Relaxed structures: Co2AlSi2

In Co2AlSi2, one Al atom in 6 was replaced by Li, Mn or Cu. All runs used one cell of 30 atoms, in which the atoms and the lattice relaxed.

Li substituting for Al in Co2AlSi2 (P-3m1), 1 in 6, relaxed in r2SCAN:
{"group": "P-31m", "cell": {"a": 6.727, "c": 9.166}, "sites": [["Al", "1b", 0, 0, 0.5], ["Al", "2c", "1/3", "2/3", 0], ["Al", "2d", "1/3", "2/3", 0.5], ["Co", "6k", 0, 0.3327, 0.5808], ["Co", "6k", 0, 0.333, 0.0814], ["Li", "1a", 0, 0, 0], ["Si", "6k", 0, 0.3311, 0.8277], ["Si", "6k", 0, 0.3348, 0.3251]]}

Li substituting for Al in Co2AlSi2 (P-3m1), 1 in 6, relaxed in PBEsol:
{"group": "P-31m", "cell": {"a": 6.726, "c": 9.164}, "sites": [["Al", "1b", 0, 0, 0.5], ["Al", "2c", "1/3", "2/3", 0], ["Al", "2d", "1/3", "2/3", 0.5], ["Co", "6k", 0, 0.3326, 0.5808], ["Co", "6k", 0, 0.333, 0.0813], ["Li", "1a", 0, 0, 0], ["Si", "6k", 0, 0.33, 0.8279], ["Si", "6k", 0, 0.3353, 0.3252]]}

Li substituting for Al in Co2AlSi2 (P-3m1), 1 in 6, relaxed in r2SCAN+rVV10:
{"group": "P-31m", "cell": {"a": 6.713, "c": 9.155}, "sites": [["Al", "1b", 0, 0, 0.5], ["Al", "2c", "1/3", "2/3", 0], ["Al", "2d", "1/3", "2/3", 0.5], ["Co", "6k", 0, 0.3327, 0.4193], ["Co", "6k", 0, 0.3328, 0.9187], ["Li", "1a", 0, 0, 0], ["Si", "6k", 0, 0.331, 0.1724], ["Si", "6k", 0, 0.3348, 0.675]]}

Mn substituting for Al in Co2AlSi2 (P-3m1), 1 in 6, spin-polarized, relaxed in r2SCAN:
{"group": "P-31m", "cell": {"a": 6.752, "c": 9.168}, "sites": [["Al", "1b", 0, 0, 0.5], ["Al", "2c", "1/3", "2/3", 0], ["Al", "2d", "1/3", "2/3", 0.5], ["Co", "6k", 0, 0.3325, 0.5808], ["Co", "6k", 0, 0.3341, 0.0811], ["Mn", "1a", 0, 0, 0], ["Si", "6k", 0, 0.3296, 0.8264], ["Si", "6k", 0, 0.3361, 0.326]]}

Mn substituting for Al in Co2AlSi2 (P-3m1), 1 in 6, spin-polarized, relaxed in PBEsol:
{"group": "P-31m", "cell": {"a": 6.745, "c": 9.163}, "sites": [["Al", "1b", 0, 0, 0.5], ["Al", "2c", "1/3", "2/3", 0], ["Al", "2d", "1/3", "2/3", 0.5], ["Co", "6k", 0, 0.3323, 0.4191], ["Co", "6k", 0, 0.3328, 0.9192], ["Mn", "1a", 0, 0, 0], ["Si", "6k", 0, 0.3275, 0.1732], ["Si", "6k", 0, 0.3371, 0.6741]]}

Mn substituting for Al in Co2AlSi2 (P-3m1), 1 in 6, spin-polarized, relaxed in r2SCAN+rVV10:
{"group": "P-31m", "cell": {"a": 6.738, "c": 9.156}, "sites": [["Al", "1b", 0, 0, 0.5], ["Al", "2c", "1/3", "2/3", 0], ["Al", "2d", "1/3", "2/3", 0.5], ["Co", "6k", 0, 0.3325, 0.5808], ["Co", "6k", 0, 0.334, 0.081], ["Mn", "1a", 0, 0, 0], ["Si", "6k", 0, 0.3296, 0.8263], ["Si", "6k", 0, 0.3361, 0.3259]]}

Cu substituting for Al in Co2AlSi2 (P-3m1), 1 in 6, relaxed in r2SCAN:
{"group": "P-31m", "cell": {"a": 6.732, "c": 9.168}, "sites": [["Al", "1b", 0, 0, 0.5], ["Al", "2c", "1/3", "2/3", 0], ["Al", "2d", "1/3", "2/3", 0.5], ["Co", "6k", 0, 0.3323, 0.5811], ["Co", "6k", 0, 0.3325, 0.0812], ["Cu", "1a", 0, 0, 0], ["Si", "6k", 0, 0.3316, 0.8269], ["Si", "6k", 0, 0.336, 0.3257]]}

Cu substituting for Al in Co2AlSi2 (P-3m1), 1 in 6, relaxed in PBEsol:
{"group": "P-31m", "cell": {"a": 6.733, "c": 9.165}, "sites": [["Al", "1b", 0, 0, 0.5], ["Al", "2c", "1/3", "2/3", 0], ["Al", "2d", "1/3", "2/3", 0.5], ["Co", "6k", 0, 0.3322, 0.581], ["Co", "6k", 0, 0.3329, 0.0811], ["Cu", "1a", 0, 0, 0], ["Si", "6k", 0, 0.3303, 0.8272], ["Si", "6k", 0, 0.3364, 0.3257]]}

Cu substituting for Al in Co2AlSi2 (P-3m1), 1 in 6, relaxed in r2SCAN+rVV10:
{"group": "P-31m", "cell": {"a": 6.718, "c": 9.157}, "sites": [["Al", "1b", 0, 0, 0.5], ["Al", "2c", "1/3", "2/3", 0], ["Al", "2d", "1/3", "2/3", 0.5], ["Co", "6k", 0, 0.3323, 0.581], ["Co", "6k", 0, 0.3323, 0.081], ["Cu", "1a", 0, 0, 0], ["Si", "6k", 0, 0.3316, 0.8268], ["Si", "6k", 0, 0.336, 0.3256]]}
